Relaxed structures: B5P3As2

In B5P3As2, every As atom was replaced by N or Sb. Each began in the structure of B5P3As2, and the atoms and the lattice relaxed within its symmetry.

B5P3As2 (R3m), relaxed in r2SCAN (VASP):
{"group": "R3m", "cell": {"a": 3.277, "c": 40.152}, "sites": [["As", "3a", 0, 0, 0.3502], ["As", "3a", 0, 0, 0.5493], ["B", "3a", 0, 0, 0.1979], ["B", "3a", 0, 0, 0.402], ["B", "3a", 0, 0, 0.6012], ["B", "3a", 0, 0, 0.8], ["B", "3a", 0, 0, 0.9988], ["P", "3a", 0, 0, 0.1494], ["P", "3a", 0, 0, 0.7511], ["P", "3a", 0, 0, 0.9502]]}

B5P3N2 (R3m), relaxed in PBEsol (VASP):
{"group": "R3m", "cell": {"a": 2.968, "c": 36.609}, "sites": [["B", "3a", 0, 0, 0.0032], ["B", "3a", 0, 0, 0.2061], ["B", "3a", 0, 0, 0.3929], ["B", "3a", 0, 0, 0.5958], ["B", "3a", 0, 0, 0.7998], ["N", "3a", 0, 0, 0.3499], ["N", "3a", 0, 0, 0.5528], ["P", "3a", 0, 0, 0.1527], ["P", "3a", 0, 0, 0.747], ["P", "3a", 0, 0, 0.9499]]}

B5P3N2 (R3m), relaxed in LDA (CP2K):
{"group": "R3m", "cell": {"a": 2.947, "c": 36.347}, "sites": [["B", "3a", 0, 0, 0.2002], ["B", "3a", 0, 0, 0.4041], ["B", "3a", 0, 0, 0.607], ["B", "3a", 0, 0, 0.7939], ["B", "3a", 0, 0, 0.9968], ["N", "3a", 0, 0, 0.4473], ["N", "3a", 0, 0, 0.6501], ["P", "3a", 0, 0, 0.0502], ["P", "3a", 0, 0, 0.2531], ["P", "3a", 0, 0, 0.8473]]}

B5P3Sb2 (R3m), relaxed in PBEsol (VASP):
{"group": "R3m", "cell": {"a": 3.404, "c": 41.924}, "sites": [["B", "3a", 0, 0, 0.1938], ["B", "3a", 0, 0, 0.4055], ["B", "3a", 0, 0, 0.6029], ["B", "3a", 0, 0, 0.7999], ["B", "3a", 0, 0, 0.9964], ["P", "3a", 0, 0, 0.1481], ["P", "3a", 0, 0, 0.7532], ["P", "3a", 0, 0, 0.9506], ["Sb", "3a", 0, 0, 0.351], ["Sb", "3a", 0, 0, 0.5485]]}

B5P3Sb2 (R3m), relaxed in LDA (CP2K):
{"group": "R3m", "cell": {"a": 3.382, "c": 41.543}, "sites": [["B", "3a", 0, 0, 0.0033], ["B", "3a", 0, 0, 0.2001], ["B", "3a", 0, 0, 0.3972], ["B", "3a", 0, 0, 0.5947], ["B", "3a", 0, 0, 0.8058], ["P", "3a", 0, 0, 0.0494], ["P", "3a", 0, 0, 0.2469], ["P", "3a", 0, 0, 0.8518], ["Sb", "3a", 0, 0, 0.4516], ["Sb", "3a", 0, 0, 0.6491]]}

B5P3Sb2 (R3m), held on the lattice of B5P3As2, relaxed in r2SCAN (VASP):
{"group": "R3m", "cell": {"a": 3.278, "c": 40.149}, "sites": [["B", "3a", 0, 0, 0.0037], ["B", "3a", 0, 0, 0.2], ["B", "3a", 0, 0, 0.3969], ["B", "3a", 0, 0, 0.5943], ["B", "3a", 0, 0, 0.8063], ["P", "3a", 0, 0, 0.0496], ["P", "3a", 0, 0, 0.247], ["P", "3a", 0, 0, 0.8522], ["Sb", "3a", 0, 0, 0.4513], ["Sb", "3a", 0, 0, 0.6487]]}

B5P3Sb2 (R3m), held on the lattice of B5P3As2, relaxed in PBEsol (VASP):
{"group": "R3m", "cell": {"a": 3.27, "c": 40.063}, "sites": [["B", "3a", 0, 0, 0.1935], ["B", "3a", 0, 0, 0.4059], ["B", "3a", 0, 0, 0.6031], ["B", "3a", 0, 0, 0.8], ["B", "3a", 0, 0, 0.9963], ["P", "3a", 0, 0, 0.1475], ["P", "3a", 0, 0, 0.7529], ["P", "3a", 0, 0, 0.9503], ["Sb", "3a", 0, 0, 0.3516], ["Sb", "3a", 0, 0, 0.5489]]}

B5P3Sb2 (R3m), held on the lattice of B5P3As2, relaxed in LDA (CP2K):
{"group": "R3m", "cell": {"a": 3.243, "c": 39.735}, "sites": [["B", "3a", 0, 0, 0.1939], ["B", "3a", 0, 0, 0.4056], ["B", "3a", 0, 0, 0.6029], ["B", "3a", 0, 0, 0.8], ["B", "3a", 0, 0, 0.9965], ["P", "3a", 0, 0, 0.1477], ["P", "3a", 0, 0, 0.7529], ["P", "3a", 0, 0, 0.9503], ["Sb", "3a", 0, 0, 0.3513], ["Sb", "3a", 0, 0, 0.5488]]}
